Crystal record: Zn2Ni3In (R-3m)

This crystal was built from Mg2Ni3In (R-3m) by replacing Mg by Zn.

Method
The geometry is from r2SCAN (our DFT code, 500 eV cutoff) under symmetry constraints. Values from PBEsol (our DFT code) follow a separate relaxation.

Computing times, on virtual CPUs of a shared AMD EPYC server
Method | k-points | One run
r2SCAN (our DFT code) | 9×9×9 | 51 s on 1 CPU
PBEsol (our DFT code) | 9×9×9 | 36 s on 1 CPU
mBEEF (VASP) | 9×9×9 | not given
r2SCAN+rVV10 (our DFT code) | 9×9×9 | 36 s on 1 CPU
HSE06 (our DFT code) | 7×7×7 | 44 s on 4 CPUs
One run is the wall time to compute the 6-atom cell from scratch, at fixed geometry with those k-points, plus any analysis of its bands, orbitals and charges, which differs between methods.

A machine-learned potential finds that this structure, once disturbed, distorts and gains at least 155 meV per atom. The properties listed below are for a state with no moment on Ni. The plasma energy is the unscreened one, from the bands' slopes on the Fermi surface, which was sampled on a fine grid of its own, and not on the k-mesh. It is not the plasmon's energy, which is shifted by transitions between bands. Among metals that have been measured, Drude fits to optical data mostly come within 10% of such values for simple and noble metals. They are up to about 40% lower for transition metals and their compounds, and lower still for strongly correlated ones. The mean over directions is a root mean square. The product ρλ of resistivity and mean free path follows from the Fermi surface alone, which was sampled on a fine grid of its own, and not on the k-mesh. It assumes one mean free path λ for all electrons, and gives neither ρ nor λ by itself. The smaller it is, the less resistivity a thin film's or wire's surfaces add. As a guide to real films it is rough: among metals that have been measured, fits to resistivity against thickness match it for some, and are larger for most, at times tenfold. The mean over directions is a harmonic one, and can be far from the value in any one direction: here the values in the basal plane and along c differ by a factor of up to 1.9.

Structure
Trigonal, R-3m (No. 166, hexagonal axes), with a = 4.803 Å, c = 12.724 Å
Zn 6c (0, 0, 0.4027)
Ni 9d (0, 1/2, 1/2)
In 3a (0, 0, 0)

Properties
Property | Method and value
Formation energy (eV/atom) | r2SCAN gives 0.076, PBEsol gives 0.054
Volume per atom (Å³) | r2SCAN gives 14.12, PBEsol gives 13.91
Drude plasma energy (mean over directions), in eV | r2SCAN gives 4.15, PBEsol gives 4.03
Resistivity times mean free path, ρλ (mean over directions), in 10⁻¹⁶ Ω m² | r2SCAN gives 10.9, PBEsol gives 11.0

It has no band gap in r2SCAN, and the states at the Fermi level are mainly Ni d. It has none in HSE06 either.

Stability
At 0 K, PBEsol finds it unstable, with imaginary vibration at the zone centre (down to 53i cm⁻¹). In r2SCAN it is unstable against its elements.